Relaxed structures: TiCo4Al3

One point defect at a time was put into TiCo4Al3: Co-on-Al antisite (site 2 of 2); Ti vacancy; Al-on-Ti antisite. The perfect cell has 32 atoms. Its lattice was held, and the atoms relaxed.

A neutral Co-on-Al antisite (site 2 of 2) in TiCo4Al3 (I4/mmm), 32-atom cell, spin-polarized, relaxed in r2SCAN (VASP):
{"group": "I4mm", "cell": {"a": 5.719, "c": 22.953}, "sites": [["Al", "2a", 0, 0, 0.0009], ["Al", "2a", 0, 0, 0.1242], ["Al", "2a", 0, 0, 0.3759], ["Al", "2a", 0, 0, 0.4989], ["Al", "2a", 0, 0, 0.6241], ["Al", "4b", 0, 0.5, 0.1259], ["Al", "4b", 0, 0.5, 0.2499], ["Al", "4b", 0, 0.5, 0.374], ["Co", "2a", 0, 0, 0.8764], ["Co", "8c", 0.2453, 0.2453, 0.9361], ["Co", "8c", 0.2462, 0.2462, 0.8136], ["Co", "8c", 0.2495, 0.2495, 0.5634], ["Co", "8c", 0.2497, 0.2497, 0.1868], ["Ti", "2a", 0, 0, 0.2506], ["Ti", "2a", 0, 0, 0.7496], ["Ti", "4b", 0, 0.5, 0.0002]]}

A neutral Co-on-Al antisite (site 2 of 2) in TiCo4Al3 (I4/mmm), 32-atom cell, spin-polarized, relaxed in PBEsol (VASP):
{"group": "I4mm", "cell": {"a": 5.695, "c": 22.855}, "sites": [["Al", "2a", 0, 0, 0.1244], ["Al", "2a", 0, 0, 0.3757], ["Al", "2a", 0, 0, 0.4992], ["Al", "2a", 0, 0, 0.6245], ["Al", "2a", 0, 0, 0.9986], ["Al", "4b", 0, 0.5, 0.1258], ["Al", "4b", 0, 0.5, 0.2503], ["Al", "4b", 0, 0.5, 0.3742], ["Co", "2a", 0, 0, 0.8756], ["Co", "8c", 0.248, 0.248, 0.9362], ["Co", "8c", 0.2494, 0.2494, 0.8135], ["Co", "8c", 0.2495, 0.2495, 0.6874], ["Co", "8c", 0.2499, 0.2499, 0.0628], ["Ti", "2a", 0, 0, 0.2504], ["Ti", "2a", 0, 0, 0.7523], ["Ti", "4b", 0, 0.5, 0.4996]]}

A neutral Ti vacancy in TiCo4Al3 (I4/mmm), 32-atom cell, spin-polarized, relaxed in r2SCAN (VASP):
{"group": "I4/mmm", "cell": {"a": 5.719, "c": 22.953}, "sites": [["Al", "4c", 0, 0.5, 0], ["Al", "4e", 0, 0, 0.1238], ["Al", "4e", 0, 0, 0.25], ["Al", "4e", 0, 0, 0.3767], ["Al", "8g", 0, 0.5, 0.1229], ["Co", "16m", 0.2472, 0.2472, 0.062], ["Co", "16m", 0.2499, 0.2499, 0.1864], ["Ti", "2b", 0, 0, 0.5], ["Ti", "4d", 0, 0.5, 0.25]]}

A neutral Ti vacancy in TiCo4Al3 (I4/mmm), 32-atom cell, spin-polarized, relaxed in PBEsol (VASP):
{"group": "I4/mmm", "cell": {"a": 5.695, "c": 22.855}, "sites": [["Al", "4c", 0, 0.5, 0], ["Al", "4e", 0, 0, 0.1234], ["Al", "4e", 0, 0, 0.2501], ["Al", "4e", 0, 0, 0.3775], ["Al", "8g", 0, 0.5, 0.1227], ["Co", "16m", 0.2464, 0.2464, 0.0615], ["Co", "16m", 0.2499, 0.2499, 0.1866], ["Ti", "2b", 0, 0, 0.5], ["Ti", "4d", 0, 0.5, 0.25]]}

A neutral Al-on-Ti antisite in TiCo4Al3 (I4/mmm), 32-atom cell, spin-polarized, relaxed in r2SCAN (VASP):
{"group": "I4/mmm", "cell": {"a": 5.719, "c": 22.953}, "sites": [["Al", "2a", 0, 0, 0], ["Al", "4c", 0, 0.5, 0], ["Al", "4e", 0, 0, 0.1252], ["Al", "4e", 0, 0, 0.2501], ["Al", "4e", 0, 0, 0.3751], ["Al", "8g", 0, 0.5, 0.1237], ["Co", "16m", 0.2491, 0.2491, 0.0623], ["Co", "16m", 0.2497, 0.2497, 0.1865], ["Ti", "2b", 0, 0, 0.5], ["Ti", "4d", 0, 0.5, 0.25]]}

A neutral Al-on-Ti antisite in TiCo4Al3 (I4/mmm), 32-atom cell, spin-polarized, relaxed in PBEsol (VASP):
{"group": "I4/mmm", "cell": {"a": 5.695, "c": 22.855}, "sites": [["Al", "2a", 0, 0, 0], ["Al", "4c", 0, 0.5, 0], ["Al", "4e", 0, 0, 0.1252], ["Al", "4e", 0, 0, 0.2501], ["Al", "4e", 0, 0, 0.3753], ["Al", "8g", 0, 0.5, 0.1239], ["Co", "16m", 0.2494, 0.2494, 0.0623], ["Co", "16m", 0.2498, 0.2498, 0.1868], ["Ti", "2b", 0, 0, 0.5], ["Ti", "4d", 0, 0.5, 0.25]]}
